Relaxed structures: In6PAs5

In In6PAs5, one In atom in 24 (site 2 of 6) was replaced by Ga or Ge. All runs used one cell of 48 atoms, in which the atoms and the lattice relaxed.

Ga substituting for In (site 2 of 6) in In6PAs5 (P3m1), 1 in 24, relaxed in r2SCAN:
{"group": "P3m1", "cell": {"a": 8.567, "c": 20.96}, "sites": [["As", "1a", 0, 0, 0.8332], ["As", "1b", "1/3", "2/3", 0.1692], ["As", "1b", "1/3", "2/3", 0.6641], ["As", "1c", "2/3", "1/3", 0.0052], ["As", "1c", "2/3", "1/3", 0.4969], ["As", "3d", 0.1659, 0.3318, 0.4954], ["As", "3d", 0.1665, 0.3329, 0.0017], ["As", "3d", 0.3182, 0.1591, 0.1724], ["As", "3d", 0.3333, 0.1666, 0.6649], ["As", "3d", 0.5005, 0.001, 0.8337], ["Ga", "1a", 0, 0, 0.2127], ["In", "1a", 0, 0, 0.7076], ["In", "1b", "1/3", "2/3", 0.0437], ["In", "1b", "1/3", "2/3", 0.5376], ["In", "1c", "2/3", "1/3", 0.3712], ["In", "1c", "2/3", "1/3", 0.8784], ["In", "3d", 0.0001, 0.5, 0.7077], ["In", "3d", 0.1656, 0.3311, 0.3692], ["In", "3d", 0.1666, 0.3333, 0.876], ["In", "3d", 0.3302, 0.1651, 0.0461], ["In", "3d", 0.333, 0.1665, 0.5391], ["In", "3d", 0.5002, 0.0004, 0.2116], ["P", "1a", 0, 0, 0.3268], ["P", "3d", 0.5002, 0.0003, 0.3335]]}

Ga substituting for In (site 2 of 6) in In6PAs5 (P3m1), 1 in 24, relaxed in PBEsol:
{"group": "P3m1", "cell": {"a": 8.539, "c": 20.907}, "sites": [["As", "1a", 0, 0, 0.8331], ["As", "1b", "1/3", "2/3", 0.1694], ["As", "1b", "1/3", "2/3", 0.6639], ["As", "1c", "2/3", "1/3", 0.0052], ["As", "1c", "2/3", "1/3", 0.4967], ["As", "3d", 0.1659, 0.3318, 0.4952], ["As", "3d", 0.1664, 0.3329, 0.0017], ["As", "3d", 0.3183, 0.1592, 0.1725], ["As", "3d", 0.3333, 0.1666, 0.6647], ["As", "3d", 0.5006, 0.0012, 0.8336], ["Ga", "1a", 0, 0, 0.2129], ["In", "1a", 0, 0, 0.7075], ["In", "1b", "1/3", "2/3", 0.044], ["In", "1b", "1/3", "2/3", 0.5374], ["In", "1c", "2/3", "1/3", 0.3709], ["In", "1c", "2/3", "1/3", 0.8787], ["In", "3d", 0.0001, 0.5001, 0.7077], ["In", "3d", 0.1655, 0.331, 0.369], ["In", "3d", 0.1667, 0.3333, 0.8761], ["In", "3d", 0.3303, 0.1651, 0.0465], ["In", "3d", 0.333, 0.1665, 0.5389], ["In", "3d", 0.5003, 0.0006, 0.2118], ["P", "1a", 0, 0, 0.3269], ["P", "3d", 0.5002, 0.0003, 0.3335]]}

Ga substituting for In (site 2 of 6) in In6PAs5 (P3m1), 1 in 24, relaxed in r2SCAN+D3(BJ)-ATM:
{"group": "P3m1", "cell": {"a": 8.534, "c": 20.88}, "sites": [["As", "1a", 0, 0, 0.8332], ["As", "1b", "1/3", "2/3", 0.1692], ["As", "1b", "1/3", "2/3", 0.6641], ["As", "1c", "2/3", "1/3", 0.0053], ["As", "1c", "2/3", "1/3", 0.4969], ["As", "3d", 0.1659, 0.3318, 0.4954], ["As", "3d", 0.1664, 0.3329, 0.0017], ["As", "3d", 0.3181, 0.159, 0.1724], ["As", "3d", 0.3333, 0.1666, 0.6648], ["As", "3d", 0.5006, 0.0011, 0.8337], ["Ga", "1a", 0, 0, 0.2128], ["In", "1a", 0, 0, 0.7075], ["In", "1b", "1/3", "2/3", 0.0437], ["In", "1b", "1/3", "2/3", 0.5375], ["In", "1c", "2/3", "1/3", 0.3711], ["In", "1c", "2/3", "1/3", 0.8785], ["In", "3d", 0.0001, 0.5, 0.7077], ["In", "3d", 0.1655, 0.331, 0.3692], ["In", "3d", 0.1666, 0.3333, 0.876], ["In", "3d", 0.3301, 0.1651, 0.0462], ["In", "3d", 0.333, 0.1665, 0.5391], ["In", "3d", 0.5002, 0.0005, 0.2116], ["P", "1a", 0, 0, 0.3268], ["P", "3d", 0.5002, 0.0003, 0.3335]]}

Ge substituting for In (site 2 of 6) in In6PAs5 (P3m1), 1 in 24, relaxed in r2SCAN:
{"group": "P3m1", "cell": {"a": 8.598, "c": 20.96}, "sites": [["As", "1a", 0, 0, 0.8334], ["As", "1b", "1/3", "2/3", 0.1694], ["As", "1b", "1/3", "2/3", 0.6639], ["As", "1c", "2/3", "1/3", 0.0051], ["As", "1c", "2/3", "1/3", 0.4975], ["As", "3d", 0.1656, 0.3312, 0.4955], ["As", "3d", 0.1666, 0.3332, 0.0017], ["As", "3d", 0.3226, 0.1613, 0.1725], ["As", "3d", 0.3332, 0.1666, 0.6651], ["As", "3d", 0.5004, 0.0009, 0.8337], ["Ge", "1a", 0, 0, 0.2115], ["In", "1a", 0, 0, 0.7075], ["In", "1b", "1/3", "2/3", 0.0435], ["In", "1b", "1/3", "2/3", 0.5372], ["In", "1c", "2/3", "1/3", 0.3719], ["In", "1c", "2/3", "1/3", 0.8778], ["In", "3d", 0.0004, 0.5002, 0.7074], ["In", "3d", 0.0012, 0.5006, 0.2125], ["In", "3d", 0.1663, 0.3327, 0.3693], ["In", "3d", 0.1667, 0.3334, 0.8755], ["In", "3d", 0.3302, 0.1651, 0.0453], ["In", "3d", 0.3329, 0.1664, 0.5392], ["P", "1a", 0, 0, 0.3265], ["P", "3d", 0.5004, 0.0008, 0.334]]}

Ge substituting for In (site 2 of 6) in In6PAs5 (P3m1), 1 in 24, relaxed in PBEsol:
{"group": "P3m1", "cell": {"a": 8.562, "c": 20.894}, "sites": [["As", "1a", 0, 0, 0.833], ["As", "1b", "1/3", "2/3", 0.1686], ["As", "1b", "1/3", "2/3", 0.6638], ["As", "1c", "2/3", "1/3", 0.0062], ["As", "1c", "2/3", "1/3", 0.4975], ["As", "3d", 0.1655, 0.331, 0.4953], ["As", "3d", 0.1666, 0.3331, 0.0012], ["As", "3d", 0.3214, 0.1607, 0.1726], ["As", "3d", 0.3333, 0.1666, 0.6649], ["As", "3d", 0.5007, 0.0015, 0.8337], ["Ge", "1a", 0, 0, 0.2118], ["In", "1a", 0, 0, 0.7072], ["In", "1b", "1/3", "2/3", 0.0429], ["In", "1b", "1/3", "2/3", 0.537], ["In", "1c", "2/3", "1/3", 0.3721], ["In", "1c", "2/3", "1/3", 0.8786], ["In", "3d", 0.0002, 0.5001, 0.7073], ["In", "3d", 0.0033, 0.5016, 0.2132], ["In", "3d", 0.1664, 0.3328, 0.3692], ["In", "3d", 0.1666, 0.3332, 0.8751], ["In", "3d", 0.3287, 0.1643, 0.0453], ["In", "3d", 0.333, 0.1665, 0.5392], ["P", "1a", 0, 0, 0.3263], ["P", "3d", 0.5005, 0.001, 0.3345]]}

Ge substituting for In (site 2 of 6) in In6PAs5 (P3m1), 1 in 24, relaxed in r2SCAN+D3(BJ)-ATM:
{"group": "P3m1", "cell": {"a": 8.565, "c": 20.876}, "sites": [["As", "1a", 0, 0, 0.8334], ["As", "1b", "1/3", "2/3", 0.1694], ["As", "1b", "1/3", "2/3", 0.6638], ["As", "1c", "2/3", "1/3", 0.0052], ["As", "1c", "2/3", "1/3", 0.4975], ["As", "3d", 0.1656, 0.3312, 0.4954], ["As", "3d", 0.1666, 0.3332, 0.0017], ["As", "3d", 0.3224, 0.1612, 0.1726], ["As", "3d", 0.3332, 0.1666, 0.6651], ["As", "3d", 0.5005, 0.0009, 0.8337], ["Ge", "1a", 0, 0, 0.2114], ["In", "1a", 0, 0, 0.7075], ["In", "1b", "1/3", "2/3", 0.0435], ["In", "1b", "1/3", "2/3", 0.5371], ["In", "1c", "2/3", "1/3", 0.3719], ["In", "1c", "2/3", "1/3", 0.8779], ["In", "3d", 0.0004, 0.5002, 0.7074], ["In", "3d", 0.0012, 0.5006, 0.2125], ["In", "3d", 0.1663, 0.3325, 0.3692], ["In", "3d", 0.1667, 0.3334, 0.8755], ["In", "3d", 0.3301, 0.1651, 0.0454], ["In", "3d", 0.3328, 0.1664, 0.5392], ["P", "1a", 0, 0, 0.3265], ["P", "3d", 0.5004, 0.0008, 0.3341]]}
